Tetragonal Zn2VSe2S2 from first principles

This crystal was modelled from Zn2SnSe4 (I-4) by replacing Sn by V, then making a 2 + 2 superlattice of Se and S (001) planes.

Structure relaxed by r2SCAN in the program VASP. Also run on that structure: PBEsol+SOC (VASP). Relaxed separately: PBEsol (VASP).

Computing times, on virtual CPUs of a shared Intel Xeon server
Method | k-points | One run
r2SCAN (VASP) | 6×6×3 | not given
PBEsol (VASP) | 6×6×3 | not given
PBEsol+SOC (VASP) | 6×6×3 | not given
SCAN (GPAW) | 6×6×3 | 9.5 min on 8 CPUs
HSE06 (VASP) | 4×4×2 | not given
One run is the wall time to compute the 14-atom cell from scratch, at fixed geometry with those k-points, plus any analysis of its bands, orbitals and charges, which differs between methods.

r2SCAN tends to overstate a metal's moments. The formation energy's elemental references include the S8 molecule. Optical values are for the mean permittivity over polarisations, from direct transitions, broadened by 0.1 eV or more, and lack excitons, local fields and phonons. They have a k-mesh of their own (8×8×4), which can leave them a few per cent off. In tests on transparent crystals, the index at 589 nm was typically 11% too high in PBEsol and 6% too high in r2SCAN. Where d or f shells are partly filled, semilocal DFT can put their empty levels several eV too low, or make an insulator a metal, and the spectrum is then far off. The spins were started parallel, and another order may lie lower.

data_Zn2VSe2S2
_symmetry_space_group_name_H-M 'P-4'
_symmetry_Int_Tables_number 81
_cell_length_a 5.433
_cell_length_b 5.433
_cell_length_c 10.722
_cell_angle_alpha 90
_cell_angle_beta 90
_cell_angle_gamma 90
loop_
_atom_site_label
_atom_site_fract_x
_atom_site_fract_y
_atom_site_fract_z
Zn1 0 0 0
Zn2 0.5 0.5 0.5
Zn3 0.5 0 0.2607
S1 0.2399 0.241 0.3831
Se1 0.2442 0.7274 0.1331
V1 0.5 0.5 0
V2 0 0 0.5

Property | Method and value
Formation energy (eV/atom) | r2SCAN gives −0.769, PBEsol gives −0.566
Spin moment per atom (μB) | r2SCAN gives 0.14, PBEsol gives 0.14, PBEsol+SOC gives 0.14
Volume per atom (Å³) | r2SCAN gives 22.61, PBEsol gives 21.66
Reflectance at 589 nm (%) | r2SCAN gives 22.1, PBEsol gives 33.3
Refractive index at 589 nm | r2SCAN gives 2.72, PBEsol gives 3.57

It has no band gap in r2SCAN, and the states at the Fermi level are mainly V d. PBEsol+DMFT in the program w2dynamics has no result, as its self-consistent loop didn't settle.

At 0 K, the machine-learned potential SevenNet-l3i5 finds no imaginary vibration in a supercell of 56 atoms.